Tetragonal BaIr2As2 from first principles

The starting structure is a calculated one from the Open Quantum Materials Database.

The geometry is from r2SCAN (our DFT code, 500 eV cutoff) under symmetry constraints. Values from PBEsol (our DFT code) follow a separate relaxation.

Computing times, on virtual CPUs of a shared AMD EPYC server
Method | k-points | One run
r2SCAN (our DFT code) | 9×9×9 | 39 s on 1 CPU
PBEsol (our DFT code) | 9×9×9 | 48 s on 1 CPU
SCAN+rVV10 (VASP) | 9×9×9 | not given
MS2 (VASP) | 9×9×9 | not given
HSE06 (our DFT code) | 7×7×7 | 55 s on 4 CPUs
One run is the wall time to compute the 5-atom cell from scratch, at fixed geometry with those k-points, plus any analysis of its bands, orbitals and charges, which differs between methods.

The plasma energy is the unscreened one, from the bands' slopes on the Fermi surface, which was sampled on a fine grid of its own, and not on the k-mesh. It is not the plasmon's energy, which is shifted by transitions between bands. Among metals that have been measured, Drude fits to optical data mostly come within 10% of such values for simple and noble metals. They are up to about 40% lower for transition metals and their compounds, and lower still for strongly correlated ones. The mean over directions is a root mean square. Spin-orbit coupling can matter with Ir: in tests on metals with 5d elements, it lowered the plasma energy by 5% typically and 17% at most. The resistivity is only the part that phonons cause in a perfect, ordered crystal, by the Boltzmann equation with harmonic phonons and no thermal expansion. In tests, half of 74 compounds measured 1.1 to 2 times r2SCAN's value, or 1.2 to 2.1 times PBEsol's, in part from their defects. A quarter measured more, carbides often several times as much, and a few about a third less than was computed. Spin-orbit coupling is left out, and can matter with Ir: in tests with Ta, W, Re, Ir and Pt, leaving it out put the resistivity 4 to 36% low. The mean over directions is the inverse of the mean conductivity, and is near a polycrystal's value.

The crystal is tetragonal (I4/mmm). Its primitive cell in extended XYZ format, in Å:
5
Lattice="0 -4.0683 0 -4.0683 0 0 2.0342 -2.0342 -6.4931" pbc="T T T"
As -2.034 -2.034 -1.865
As 0 -4.068 -4.628
Ba 0 0 0
Ir -2.034 -4.068 -3.247
Ir 0 -2.034 -3.247

Method | Formation energy (eV/atom) | Volume per atom (Å³) | Resistivity from phonons at 300 K (mean over directions), in μΩ cm | Drude plasma energy (mean over directions), in eV
r2SCAN | −0.757 | 21.49 | 50.7 | 4.15
PBEsol | −0.648 | 20.82 | 48.5 | 4.16

It has no band gap in r2SCAN. It has none in HSE06 either.

The measured lattice constant a is 4.052 Å at 295 K (Wang et al., 2016), while r2SCAN gives 4.068 Å. The measured lattice constant c is 12.787 Å at 295 K (Wang et al., 2016), while r2SCAN gives 12.986 Å. The measured volume per atom is 20.99 Å³ at 295 K (Wang et al., 2016), while r2SCAN gives 21.49 Å³.

At 0 K, r2SCAN finds no imaginary vibration in a supercell of 135 atoms.